Relaxed structures: Se2S

Biaxial strain was applied to Se2S in the (010) plane. Positive strain is tensile. Indices refer to the conventional cell of the ordered crystal (C2). On the hexagonal axes of the simpler crystal in which S and Se aren't told apart, (010) is of the type {11-20}. The atoms and the rest of the lattice relaxed, so that the only stress is the imposed one.

Se2S (C2), relaxed in HSE06+D3 (VASP):
{"group": "C2", "cell": {"a": 7.816, "b": 4.759, "c": 4.712, "beta": 90.31}, "sites": [["S", "2b", 0, 0.1527, 0.5], ["Se", "4c", 0.1065, 0.8697, 0.8253]]}

Se2S (C2), relaxed in r2SCAN+rVV10 (our DFT code) (doubtful: it relaxed to a cell whose proportions differ from the given one's by over 8%):
{"group": "C2", "cell": {"a": 7.286, "b": 4.447, "c": 4.824, "beta": 90.68}, "sites": [["S", "2b", 0, 0.1685, 0.5], ["Se", "4c", 0.1148, 0.8617, 0.8256]]}

Se2S (C2), -0.5% biaxial strain in the (010) plane, relaxed in HSE06+D3 (VASP):
3
Lattice="0.0487 -3.8898 -2.3999 -4.6897 -0.0264 0.0045 4.6465 3.9045 -2.3875" pbc="T T T"
S 2.735 -0.774 -3.578
Se 1.17 2.272 -2.53
Se -0.444 0.053 -0.144

Se2S (C2), -0.5% biaxial strain in the (010) plane, relaxed in rVV10 (our DFT code) (doubtful: it relaxed to a cell whose proportions differ from the given one's by over 8%):
{"group": "C2", "cell": {"a": 7.095, "b": 4.389, "c": 4.939, "beta": 91.1}, "sites": [["S", "2b", 0, 0.1775, 0.5], ["Se", "4c", 0.1216, 0.8572, 0.8261]]}

Se2S (C2), -0.5% biaxial strain in the (010) plane, relaxed in r2SCAN+D3(BJ) (our DFT code) (doubtful: it relaxed to a cell whose proportions differ from the given one's by over 8%):
3
Lattice="0.0538 -3.6474 -2.2508 -4.7883 -0.0162 -0.0011 4.7341 3.6647 -2.2535" pbc="T T T"
S 2.788 -0.721 -3.303
Se 1.189 2.084 -2.42
Se -0.454 0.104 -0.166

Se2S (C2), -0.5% biaxial strain in the (010) plane, relaxed in r2SCAN+rVV10 (our DFT code) (doubtful: it relaxed to a cell whose proportions differ from the given one's by over 8%):
{"group": "C2", "cell": {"a": 7.25, "b": 4.477, "c": 4.8, "beta": 90.68}, "sites": [["S", "2b", 0, 0.1682, 0.5], ["Se", "4c", 0.1156, 0.8619, 0.8254]]}

Se2S (C2), +0.5% biaxial strain in the (010) plane, relaxed in HSE06+D3 (VASP):
3
Lattice="0.0486 -3.9279 -2.376 -4.7368 -0.0267 0.0036 4.6926 3.9447 -2.365" pbc="T T T"
S 2.761 -0.78 -3.542
Se 1.181 2.309 -2.507
Se -0.448 0.041 -0.143

Se2S (C2), +0.5% biaxial strain in the (010) plane, relaxed in rVV10 (our DFT code) (doubtful: it relaxed to a cell whose proportions differ from the given one's by over 8%):
{"group": "C2", "cell": {"a": 7.166, "b": 4.334, "c": 4.989, "beta": 91.1}, "sites": [["S", "2b", 0, 0.1781, 0.5], ["Se", "4c", 0.12, 0.8569, 0.8265]]}

Se2S (C2), +0.5% biaxial strain in the (010) plane, relaxed in r2SCAN+D3(BJ) (our DFT code) (doubtful: it relaxed to a cell whose proportions differ from the given one's by over 8%):
3
Lattice="0.0545 -3.6843 -2.2226 -4.8364 -0.0164 -0.0008 4.7818 3.7013 -2.2246" pbc="T T T"
S 2.817 -0.729 -3.258
Se 1.199 2.117 -2.39
Se -0.456 0.093 -0.166

Se2S (C2), +0.5% biaxial strain in the (010) plane, relaxed in r2SCAN+rVV10 (our DFT code) (doubtful: it relaxed to a cell whose proportions differ from the given one's by over 8%):
3
Lattice="0.0554 -3.6608 -2.2077 -4.8486 -0.0154 -0.0014 4.7934 3.6766 -2.2086" pbc="T T T"
S 2.824 -0.725 -3.228
Se 1.202 2.096 -2.378
Se -0.458 0.099 -0.169

Se2S (C2), +1% biaxial strain in the (010) plane, relaxed in HSE06+D3 (VASP):
3
Lattice="0.0495 -3.9482 -2.3646 -4.7604 -0.0268 0.005 4.7166 3.9636 -2.3523" pbc="T T T"
S 2.776 -0.785 -3.522
Se 1.187 2.326 -2.494
Se -0.449 0.035 -0.143

Se2S (C2), +1% biaxial strain in the (010) plane, relaxed in rVV10 (our DFT code) (doubtful: it relaxed to a cell whose proportions differ from the given one's by over 8%):
{"group": "C2", "cell": {"a": 7.202, "b": 4.307, "c": 5.014, "beta": 91.1}, "sites": [["S", "2a", 0, 0.3789, 0], ["Se", "4c", 0.1192, 0.0573, 0.3267]]}

Se2S (C2), +1% biaxial strain in the (010) plane, relaxed in r2SCAN+D3(BJ) (our DFT code) (doubtful: it relaxed to a cell whose proportions differ from the given one's by over 8%):
3
Lattice="0.0547 -3.7024 -2.2082 -4.8604 -0.0165 -0.001 4.8055 3.7198 -2.2105" pbc="T T T"
S 2.83 -0.732 -3.236
Se 1.204 2.133 -2.376
Se -0.458 0.088 -0.165

Se2S (C2), +1% biaxial strain in the (010) plane, relaxed in r2SCAN+rVV10 (our DFT code) (doubtful: it relaxed to a cell whose proportions differ from the given one's by over 8%):
3
Lattice="0.0556 -3.6787 -2.1927 -4.8727 -0.0155 -0.0019 4.8171 3.6952 -2.1942" pbc="T T T"
S 2.838 -0.728 -3.205
Se 1.207 2.112 -2.363
Se -0.459 0.094 -0.168

Se2S (C2), +1% biaxial strain in the (010) plane, other dimensions held, relaxed in HSE06+D3 (VASP):
{"group": "C2", "cell": {"a": 7.886, "b": 4.765, "c": 4.76, "beta": 90.36}, "sites": [["S", "2b", 0, 0.1511, 0.5], ["Se", "4c", 0.1049, 0.8705, 0.8253]]}

Se2S (C2), +1% biaxial strain in the (010) plane, other dimensions held, relaxed in rVV10 (our DFT code) (doubtful: it relaxed to a cell whose proportions differ from the given one's by over 8%):
{"group": "C2", "cell": {"a": 7.202, "b": 4.361, "c": 5.014, "beta": 91.1}, "sites": [["S", "2b", 0, 0.1759, 0.5], ["Se", "4c", 0.1189, 0.8581, 0.8265]]}

Se2S (C2), +1% biaxial strain in the (010) plane, other dimensions held, relaxed in r2SCAN+D3(BJ) (our DFT code) (doubtful: it relaxed to a cell whose proportions differ from the given one's by over 8%):
{"group": "C2", "cell": {"a": 7.407, "b": 4.477, "c": 4.86, "beta": 90.65}, "sites": [["S", "2b", 0, 0.165, 0.5], ["Se", "4c", 0.1121, 0.8635, 0.8258]]}

Se2S (C2), +1% biaxial strain in the (010) plane, other dimensions held, relaxed in r2SCAN+rVV10 (our DFT code) (doubtful: it relaxed to a cell whose proportions differ from the given one's by over 8%):
{"group": "C2", "cell": {"a": 7.359, "b": 4.447, "c": 4.873, "beta": 90.68}, "sites": [["S", "2b", 0, 0.1668, 0.5], ["Se", "4c", 0.113, 0.8626, 0.8258]]}
